Relaxed structures: Cd2SnO4

In Cd2SnO4, one Cd atom in 8 was replaced by Co, As or Pt. All runs used one cell of 28 atoms, in which the atoms and the lattice relaxed.

Co substituting for Cd in Cd2SnO4 (Pbam), 1 in 8, spin-polarized, relaxed in r2SCAN:
28
Lattice="0 0 6.3708 5.5366 -0.0083 3.1854 -0.015 9.8749 0" pbc="T T T"
O 1.916 3.03 1.51
Sn 0.017 0.037 1.584
Sn 2.751 4.898 1.59
O 0.739 7.99 1.6
O 1.31 0.444 3.185
Cd 3.108 1.811 3.185
Cd 0.316 3.199 3.185
O 4.062 4.392 3.185
O 1.463 5.316 3.185
Cd 5.203 6.638 3.185
Cd 2.433 8.139 3.185
O 4.227 9.483 3.185
O 4.828 1.956 4.699
Sn 0.017 0.037 4.787
Sn 2.751 4.898 4.78
O 3.509 6.803 4.774
O 0.739 7.99 4.771
O 1.916 3.03 4.861
O 1.335 0.387 6.371
Cd 3.121 1.763 6.371
Co 0.377 3.163 6.371
O 4.046 4.513 6.371
O 1.401 5.251 6.371
Cd 5.2 6.667 6.371
Cd 2.434 8.135 6.371
O 4.223 9.535 6.371
O 4.828 1.956 8.042
O 3.509 6.803 7.967

Co substituting for Cd in Cd2SnO4 (Pbam), 1 in 8, spin-polarized, relaxed in PBEsol:
28
Lattice="0 0 6.3721 5.5184 -0.0097 3.1861 -0.0174 9.8643 0" pbc="T T T"
O 1.905 3.01 1.5
Sn 0.02 0.042 1.582
Sn 2.741 4.888 1.592
O 0.728 7.97 1.601
O 1.32 0.436 3.186
Cd 3.1 1.809 3.186
Cd 0.312 3.197 3.186
O 4.066 4.384 3.186
O 1.442 5.29 3.186
Cd 5.185 6.625 3.186
Cd 2.421 8.133 3.186
O 4.196 9.491 3.186
O 4.826 1.978 4.683
Sn 0.02 0.042 4.79
Sn 2.741 4.888 4.781
O 3.488 6.805 4.775
O 0.728 7.97 4.771
O 1.905 3.01 4.872
O 1.35 0.368 6.372
Cd 3.114 1.761 6.372
Co 0.386 3.17 6.372
O 4.046 4.524 6.372
O 1.359 5.194 6.372
Cd 5.181 6.656 6.372
Cd 2.426 8.132 6.372
O 4.194 9.553 6.372
O 3.488 6.805 7.969
O 4.826 1.978 8.061

As substituting for Cd in Cd2SnO4 (Pbam), 1 in 8, relaxed in r2SCAN:
28
Lattice="0 0 6.4512 5.7367 0.0948 3.2256 0.1699 9.8258 0" pbc="T T T"
O 2.266 3.045 1.707
O 0.911 7.943 1.662
O 1.141 0.555 3.226
Cd 3.092 1.616 3.226
As 5.723 3.138 3.226
Cd 0.5 3.201 3.226
O 4.401 4.42 3.226
O 1.762 5.375 3.226
Cd 5.577 6.751 3.226
Cd 2.658 8.042 3.226
O 4.511 9.522 3.226
O 5.054 2.133 4.608
O 2.266 3.045 4.744
O 3.863 6.807 4.807
O 0.911 7.943 4.789
Sn 5.857 9.91 4.832
Sn 2.991 4.94 4.871
O 1.26 0.361 6.451
Cd 3.006 1.831 6.451
O 4.332 4.485 6.451
O 1.795 5.532 6.451
Cd 5.541 6.679 6.451
Cd 2.68 8.093 6.451
O 4.471 9.746 6.451
Sn 2.991 4.94 8.032
O 3.863 6.807 8.095
Sn 5.857 9.91 8.07
O 5.054 2.133 8.294

As substituting for Cd in Cd2SnO4 (Pbam), 1 in 8, relaxed in PBEsol:
28
Lattice="0 0 6.4518 5.702 0.0923 3.2259 0.1645 9.8272 0" pbc="T T T"
O 2.241 3.032 1.694
O 0.896 7.926 1.657
O 1.176 0.509 3.226
Cd 3.086 1.641 3.226
As 5.737 3.142 3.226
Cd 0.487 3.205 3.226
O 4.39 4.44 3.226
O 1.717 5.343 3.226
Cd 5.528 6.747 3.226
Cd 2.632 8.069 3.226
O 4.461 9.541 3.226
O 5.038 2.138 4.626
O 2.241 3.032 4.758
O 3.82 6.826 4.805
O 0.896 7.926 4.795
Sn 5.82 9.906 4.833
Sn 2.967 4.941 4.869
O 1.272 0.35 6.452
Cd 3.001 1.82 6.452
O 4.318 4.512 6.452
O 1.751 5.503 6.452
Cd 5.497 6.682 6.452
Cd 2.656 8.091 6.452
O 4.429 9.752 6.452
Sn 2.967 4.941 8.035
O 3.82 6.826 8.099
Sn 5.82 9.906 8.071
O 5.038 2.138 8.278

Pt substituting for Cd in Cd2SnO4 (Pbam), 1 in 8, relaxed in r2SCAN:
28
Lattice="0.0043 -0.0814 6.4314 5.5966 -0.0519 3.2194 -0.02 9.9198 -0.1278" pbc="T T T"
O 0.717 7.96 1.55
O 2.165 2.975 1.689
Cd 0.293 3.211 2.89
O 4.132 4.486 3.128
O 1.519 5.32 3.114
Cd 5.209 6.741 3.127
Cd 2.428 8.122 3.133
O 4.292 9.417 3.133
O 1.329 0.349 3.28
Cd 3.202 1.697 3.272
Sn 2.804 4.903 4.71
O 3.522 6.803 4.746
O 0.762 7.933 4.754
Sn 5.552 9.825 4.79
Sn 0.05 -0.048 4.907
O 2.025 2.982 4.851
O 4.677 1.716 4.969
Pt 0.272 3.534 5.689
O 4.067 4.505 6.304
O 1.377 5.17 6.317
Cd 5.245 6.614 6.371
Cd 2.453 8.096 6.38
O 4.3 9.381 6.445
O 1.323 0.238 6.538
Cd 3.046 1.651 6.511
Sn 2.79 4.799 7.937
O 3.506 6.714 7.942
O 4.907 1.843 8.132

Pt substituting for Cd in Cd2SnO4 (Pbam), 1 in 8, relaxed in PBEsol:
28
Lattice="0.0068 -0.0884 6.432 5.5805 -0.0543 3.2219 -0.0182 9.9243 -0.1385" pbc="T T T"
O 0.711 7.952 1.546
O 2.16 2.963 1.69
Cd 0.296 3.215 2.891
O 4.145 4.5 3.104
O 1.505 5.306 3.103
Cd 5.193 6.743 3.117
Cd 2.421 8.125 3.127
O 4.267 9.431 3.131
O 1.338 0.336 3.285
Cd 3.191 1.69 3.275
Sn 2.803 4.898 4.697
O 3.512 6.812 4.732
O 0.759 7.922 4.747
Sn 5.536 9.826 4.789
Sn 0.051 -0.053 4.914
O 2.028 2.964 4.867
O 4.663 1.728 4.974
Pt 0.279 3.526 5.677
O 4.079 4.521 6.294
O 1.36 5.152 6.3
Cd 5.231 6.611 6.362
Cd 2.447 8.093 6.375
O 4.274 9.395 6.444
O 1.335 0.219 6.547
Cd 3.045 1.636 6.519
Sn 2.785 4.791 7.924
O 3.493 6.721 7.93
O 4.893 1.845 8.144
